Relaxed structures: In5Ga3Se4S4

In In5Ga3Se4S4, one Se atom in 8 (site 2 of 4) was replaced by Br, Sb or I. All runs used one cell of 32 atoms, in which the atoms and the lattice relaxed.

In5Ga3Se4S4 (P1), relaxed in rVV10:
32
Lattice="-0.002 -7.8244 -0.0004 1.3601 -3.9122 -6.6533 15.3757 -1.952 6.4896" pbc="T T T"
Ga 3.745 -9.78 -5.123
Ga 3.746 -5.868 -5.123
In 6.338 -9.781 -4.526
In 6.339 -5.869 -4.526
Se 2.404 -7.825 -4.269
Se 2.405 -3.912 -4.269
Se 7.473 -11.738 -3.092
Se 7.474 -7.826 -3.092
In 11.549 -11.732 -2.346
In 11.55 -7.82 -2.345
In 3.266 -7.823 -1.685
In 3.266 -3.911 -1.685
Ga 5.886 -7.825 -1.185
Ga 5.887 -3.913 -1.185
S 1.844 -5.868 -0.77
S 1.845 -1.955 -0.77
S 10.055 -7.818 -0.203
S 10.056 -3.906 -0.203
Se 6.775 -9.782 0.114
Se 6.776 -5.87 0.114
S 14.882 -11.732 0.722
S 14.883 -7.82 0.722
Ga 10.82 -9.776 1.035
Ga 10.821 -5.863 1.035
In 13.453 -9.776 1.553
In 13.454 -5.864 1.554
S 9.296 -5.863 2.876
S 9.297 -1.951 2.876
Se 14.496 -9.778 4.025
Se 14.496 -5.866 4.025
In 12.941 -7.822 4.908
In 12.942 -3.91 4.908

Br substituting for Se (site 2 of 4) in In5Ga3Se4S4 (P1), 1 in 8, spin-polarized, relaxed in rVV10:
32
Lattice="-0.0075 -7.8774 0.0245 1.3653 -3.9166 -6.6836 15.3131 -1.9749 6.5067" pbc="T T T"
Ga 3.785 -9.643 -5.186
Ga 3.771 -6.023 -5.177
In 6.369 -9.792 -4.538
Se 2.319 -7.849 -4.263
Br 2.393 -3.864 -4.254
Se 7.441 -11.808 -3.125
Se 7.488 -7.867 -3.053
In 11.492 -7.851 -2.358
In 11.479 -11.792 -2.349
In 3.219 -7.877 -1.673
In 3.295 -3.931 -1.495
Ga 5.858 -7.863 -1.181
Ga 5.949 -3.923 -1.185
S 1.796 -5.891 -0.766
S 1.795 -1.967 -0.774
S 10.009 -7.874 -0.197
S 10.004 -3.933 -0.213
Se 6.782 -9.814 0.113
Se 6.775 -5.907 0.109
S 14.822 -11.822 0.727
S 14.827 -7.88 0.716
Ga 10.76 -9.843 1.044
Ga 10.759 -5.901 1.032
In 13.398 -5.91 1.544
In 13.402 -9.849 1.56
In 5.007 -2.033 2.12
S 9.246 -5.905 2.89
S 9.249 -1.971 2.873
Se 14.429 -9.861 4.05
Se 14.423 -5.928 4.032
In 12.873 -7.893 4.934
In 12.886 -3.952 4.922

Sb substituting for Se (site 2 of 4) in In5Ga3Se4S4 (P1), 1 in 8, spin-polarized, relaxed in rVV10:
32
Lattice="-0.0106 -7.9223 -0.0015 1.4449 -3.9606 -6.7052 15.2121 -1.9585 6.3021" pbc="T T T"
Ga 3.764 -9.936 -5.281
Ga 3.769 -5.907 -5.282
In 6.374 -9.898 -4.651
In 6.377 -5.946 -4.651
Sb 2.222 -3.959 -4.45
Se 2.544 -7.92 -4.426
Se 7.483 -11.887 -3.203
Se 7.508 -7.924 -3.2
In 11.488 -11.862 -2.506
In 11.489 -7.898 -2.507
In 3.322 -3.958 -1.865
In 3.312 -7.92 -1.816
Ga 5.928 -7.922 -1.28
Ga 5.926 -3.96 -1.264
S 1.964 -5.922 -0.904
S 1.968 -1.994 -0.904
S 9.985 -7.9 -0.353
S 9.993 -3.933 -0.352
Se 6.764 -9.899 0.046
Se 6.768 -5.95 0.045
S 14.75 -11.874 0.612
S 14.753 -7.891 0.61
Ga 10.713 -9.881 0.899
Ga 10.699 -5.919 0.893
In 13.352 -9.881 1.439
In 13.322 -5.921 1.44
S 9.197 -5.919 2.755
S 9.206 -1.954 2.752
Se 14.348 -9.884 3.943
Se 14.339 -5.922 3.936
In 12.8 -7.904 4.82
In 12.803 -3.939 4.819

I substituting for Se (site 2 of 4) in In5Ga3Se4S4 (P1), 1 in 8, relaxed in rVV10:
32
Lattice="-0.0031 -7.9022 0.0237 1.3894 -3.9305 -6.6904 15.4385 -1.9891 6.4867" pbc="T T T"
Ga 3.89 -9.667 -5.261
Ga 3.891 -6.07 -5.252
In 6.465 -9.845 -4.527
In 6.468 -5.926 -4.546
Se 2.41 -7.868 -4.313
I 2.275 -3.907 -4.349
Se 7.575 -11.838 -3.111
Se 7.557 -7.878 -3.066
In 11.573 -11.851 -2.364
In 11.59 -7.886 -2.372
In 3.302 -7.899 -1.719
In 3.413 -3.948 -1.539
Ga 5.931 -7.882 -1.185
Ga 6.073 -3.94 -1.155
S 1.873 -5.914 -0.835
S 1.881 -1.974 -0.828
S 10.1 -7.913 -0.214
S 10.091 -3.957 -0.226
Se 6.844 -9.813 0.133
Se 6.853 -5.955 0.132
S 14.885 -11.863 0.728
S 14.891 -7.913 0.719
Ga 10.833 -9.884 1.037
Ga 10.828 -5.932 1.021
In 13.471 -9.885 1.568
In 13.461 -5.936 1.55
S 9.327 -5.936 2.889
S 9.318 -1.995 2.866
Se 14.484 -5.95 4.047
Se 14.522 -9.894 4.055
In 12.943 -7.932 4.933
In 12.958 -3.957 4.924
